Relaxed structures: TeO3

One point defect at a time was put into TeO3: O vacancy; Te vacancy; H interstitial. The perfect cell has 48 atoms. Its lattice was held, and the atoms relaxed.

A neutral O vacancy in TeO3 (P6322), 48-atom cell, relaxed in r2SCAN:
47
Lattice="0 8.2605 0 -7.1538 -4.1303 0 0 0 8.8999" pbc="T T T"
O -0.803 6.82 0.012
Te -4.813 2.82 1.04
Te -0.023 2.719 1.11
Te -2.382 6.879 1.127
O -6.282 -2.788 2.128
O -3.95 -1.373 2.235
O -6.401 -0.048 2.213
O -1.636 0.027 2.202
O -4.004 1.456 2.183
O -1.587 2.73 2.208
O -1.607 5.522 2.241
O -6.373 2.69 2.27
O -3.95 4.162 2.324
Te -7.147 1.357 3.314
Te -2.443 1.399 3.296
Te -4.741 5.502 3.339
O -5.605 -1.404 4.406
O -3.143 0.011 4.427
O -0.826 1.412 4.381
O -0.802 4.146 4.427
O -0.764 6.869 4.438
O -5.592 1.37 4.479
O -3.21 2.733 4.463
O -5.527 4.15 4.511
O -3.203 5.555 4.525
Te -0.039 2.753 5.504
Te -2.311 6.922 5.517
Te -4.797 2.729 5.566
O -6.313 -2.705 6.626
O -3.924 -1.262 6.606
O -6.413 -0.03 6.638
O -1.563 0.022 6.645
O -1.567 2.719 6.645
O -3.948 1.409 6.666
O -6.329 2.741 6.745
O -1.591 5.555 6.681
O -4.063 4.1 6.827
Te -4.707 -2.574 7.651
Te -2.355 1.363 7.779
Te 0 5.454 7.793
O -5.561 -1.428 8.894
O -3.126 -0.05 8.861
O -5.61 1.28 8.873
O -0.724 1.345 8.862
O -3.102 2.656 8.884
O -0.798 4.076 8.885
O -3.25 5.506 8.891

A neutral O vacancy in TeO3 (P6322), 48-atom cell, relaxed in PBEsol:
47
Lattice="0 8.2934 0 -7.1823 -4.1467 0 0 0 8.9321" pbc="T T T"
O -0.793 6.865 0.012
Te -0.025 2.73 1.111
Te -4.822 2.807 1.06
Te -2.389 6.906 1.132
O -6.3 -2.824 2.112
O -3.971 -1.358 2.248
O -6.407 -0.049 2.22
O -1.617 0.029 2.207
O -4.029 1.427 2.198
O -1.606 2.758 2.217
O -6.408 2.711 2.277
O -3.95 4.179 2.323
O -1.629 5.526 2.255
Te -7.178 1.359 3.328
Te -2.448 1.399 3.313
Te -4.758 5.525 3.349
O -5.622 -1.389 4.414
O -3.174 0.008 4.445
O -0.811 1.399 4.389
O -0.832 4.165 4.445
O -5.605 1.357 4.497
O -3.216 2.761 4.473
O -5.57 4.167 4.523
O -0.753 6.915 4.455
O -3.212 5.555 4.555
Te -0.041 2.765 5.521
Te -2.316 6.949 5.537
Te -4.82 2.741 5.586
O -6.344 -2.731 6.642
O -3.95 -1.23 6.623
O -6.421 -0.032 6.663
O -1.544 0.025 6.667
O -3.974 1.401 6.691
O -1.587 2.749 6.666
O -1.618 5.559 6.711
O -6.368 2.767 6.774
O -4.079 4.109 6.878
Te -4.726 -2.563 7.672
Te -2.36 1.368 7.806
Te -0.003 5.474 7.821
O -5.575 -1.396 8.925
O -3.156 -0.05 8.894
O -5.622 1.272 8.9
O -0.709 1.335 8.888
O -3.106 2.677 8.92
O -0.83 4.096 8.921
O -3.265 5.513 8.926

A neutral Te vacancy in TeO3 (P6322), 48-atom cell, spin-polarized, relaxed in r2SCAN:
{"group": "P321", "cell": {"a": 8.261, "c": 8.9}, "sites": [["O", "6g", 0.1062, 0.2167, 0.63], ["O", "6g", 0.1076, 0.2232, 0.1311], ["O", "6g", 0.1145, 0.5586, 0.6301], ["O", "6g", 0.1147, 0.559, 0.1273], ["O", "6g", 0.2143, 0.4426, 0.8823], ["O", "6g", 0.2162, 0.4468, 0.3828], ["Te", "1b", 0, 0, 0.5], ["Te", "2d", "1/3", "2/3", 0.0012], ["Te", "2d", "1/3", "2/3", 0.5033], ["Te", "6g", 0.0015, 0.3383, 0.2504]]}

A neutral Te vacancy in TeO3 (P6322), 48-atom cell, spin-polarized, relaxed in PBEsol:
{"group": "P321", "cell": {"a": 8.293, "c": 8.932}, "sites": [["O", "6g", 0.0899, 0.2167, 0.1102], ["O", "6g", 0.1074, 0.8891, 0.6297], ["O", "6g", 0.1112, 0.5607, 0.1263], ["O", "6g", 0.1122, 0.5555, 0.6264], ["O", "6g", 0.219, 0.4436, 0.3773], ["O", "6g", 0.2221, 0.7753, 0.8769], ["Te", "1b", 0, 0, 0.5], ["Te", "2d", "1/3", "2/3", 0.0022], ["Te", "2d", "1/3", "2/3", 0.4999], ["Te", "6g", 0.0011, 0.3351, 0.752]]}

A neutral H interstitial in TeO3 (P6322), 48-atom cell, relaxed in r2SCAN:
49
Lattice="0 8.2605 0 -7.1538 -4.1303 0 0 0 8.8999" pbc="T T T"
O -5.586 -1.41 0.017
O -3.15 0.007 0.025
O -5.577 1.408 0.009
O -0.812 1.381 0.015
O -3.186 2.746 0.017
O -5.556 4.12 0.019
O -0.767 4.132 0.027
O -3.196 5.534 0.007
O -0.812 6.858 0.017
Te -0.006 2.728 1.112
Te -4.763 2.757 1.118
Te -2.383 6.883 1.13
O -6.351 -2.744 2.24
O -3.953 -1.403 2.243
O -6.333 -0.046 2.207
O -3.969 1.402 2.235
O -6.339 2.72 2.236
O -1.567 2.738 2.245
O -4.001 4.128 2.244
O -1.62 -0.001 2.26
O -1.558 5.542 2.28
Te -4.77 -2.75 3.343
Te -7.086 1.305 3.293
Te -2.401 1.391 3.342
O -5.583 -1.406 4.467
O -3.165 0.009 4.468
O -5.568 1.396 4.466
O -0.813 1.381 4.467
O -3.187 2.745 4.467
O -5.555 4.119 4.467
O -0.758 4.151 4.455
O -3.184 5.552 4.479
O -0.787 6.901 4.467
H -0.291 7.76 4.467
Te -2.485 -1.351 5.641
Te -4.752 2.748 5.592
Te 0 2.757 5.59
O -6.359 -2.739 6.694
O -4.031 -1.375 6.727
O -6.396 0.007 6.691
O -1.632 0.002 6.698
O -3.959 1.396 6.698
O -6.348 2.729 6.674
O -1.582 2.732 6.69
O -4.003 4.145 6.689
O -1.579 5.554 6.654
Te -2.389 1.386 7.816
Te -4.792 5.491 7.822
Te -0.005 5.51 7.804

A neutral H interstitial in TeO3 (P6322), 48-atom cell, relaxed in PBEsol:
49
Lattice="0 8.2934 0 -7.1823 -4.1467 0 0 0 8.9321" pbc="T T T"
O -5.598 -1.397 0.017
O -3.183 0.006 0.025
O -5.589 1.395 0.009
O -0.805 1.368 0.015
O -3.188 2.775 0.017
O -5.599 4.136 0.019
O -0.792 4.15 0.029
O -3.196 5.538 0.005
O -0.805 6.903 0.017
Te -0.006 2.74 1.116
Te -4.782 2.767 1.121
Te -2.392 6.91 1.134
O -6.386 -2.773 2.248
O -6.336 -0.047 2.216
O -3.997 1.39 2.243
O -6.376 2.748 2.242
O -3.979 -1.391 2.25
O -1.607 0 2.267
O -1.583 2.767 2.255
O -3.996 4.145 2.253
O -1.576 5.546 2.291
Te -7.113 1.312 3.306
Te -4.791 -2.761 3.356
Te -2.412 1.395 3.353
O -5.595 -1.394 4.483
O -3.201 0.008 4.483
O -5.579 1.381 4.484
O -0.807 1.365 4.483
O -3.189 2.774 4.483
O -5.601 4.133 4.483
O -0.781 4.166 4.47
O -3.188 5.555 4.496
O -0.784 6.939 4.483
H -0.278 7.816 4.483
Te -4.772 2.758 5.613
Te 0.001 2.766 5.611
Te -2.493 -1.355 5.66
O -6.395 -2.768 6.718
O -6.401 0.007 6.716
O -1.618 0.001 6.724
O -3.984 1.383 6.723
O -6.383 2.757 6.699
O -1.598 2.761 6.713
O -3.998 4.161 6.711
O -1.595 5.557 6.675
O -4.058 -1.362 6.75
Te -2.398 1.391 7.845
Te -4.81 5.513 7.85
Te -0.006 5.532 7.832
